Crystal record: Pb4C3Ge (Pmm2)

This crystal was modelled from Si4C3Ge (Pmm2; itself made from C by substitution) by replacing Si by Pb.

Method
We optimised the atoms and lattice with plane-wave rev-vdW-DF2 in Quantum ESPRESSO, keeping the symmetry.

Computing times, on virtual CPUs of a shared server
Method | k-points | One run
rev-vdW-DF2 (Quantum ESPRESSO) | 11×11×3 | 4.9 min on 16 CPUs
SCAN (GPAW) | 11×11×3 | not given
One run is the wall time to compute the 8-atom cell from scratch, at fixed geometry with those k-points, plus any analysis of its bands, orbitals and charges, which differs between methods.

An atom moved by 1.2 Å as the cell relaxed, so its bonds may not be those that it was built with. The cell's proportions changed by 38% as it relaxed. A machine-learned potential finds that this structure, once disturbed, distorts and gains at least 479 meV per atom. The density of states is a broadened average over interpolated bands, and can be 20% or more from the value at the Fermi level itself. The formation energy's elemental references include diamond-cubic C.

Structure
The crystal is orthorhombic (Pmm2). Its primitive cell in fractional coordinates:
a, b, c = 2.841, 3.502, 17.76 Å; α, β, γ = 90°, 90°, 90°
C 0 0 0.0167
C 0.5 0.5 0.2919
C 0 0.5 0.296
Pb 0.5 0 0.1271
Pb 0 0 0.4473
Pb 0.5 0 0.622
Pb 0 0.5 0.9335
Ge 0.5 0.5 0.7654

Properties
Property | rev-vdW-DF2
Formation energy (eV/atom) | 1.098
Volume per atom (Å³) | 22.09
Density of states at E_F (states/eV per atom) | 0.46

It has no band gap in rev-vdW-DF2, and the states at the Fermi level are mainly Pb p and C p. Local-orbital LDA in the program CP2K disagrees on the volume per atom, giving 20.45 Å³.

Stability
At 0 K, local-orbital LDA in the program CP2K finds it unstable, with imaginary vibration at the zone centre (down to 26i cm⁻¹). In rev-vdW-DF2 it is unstable against its elements.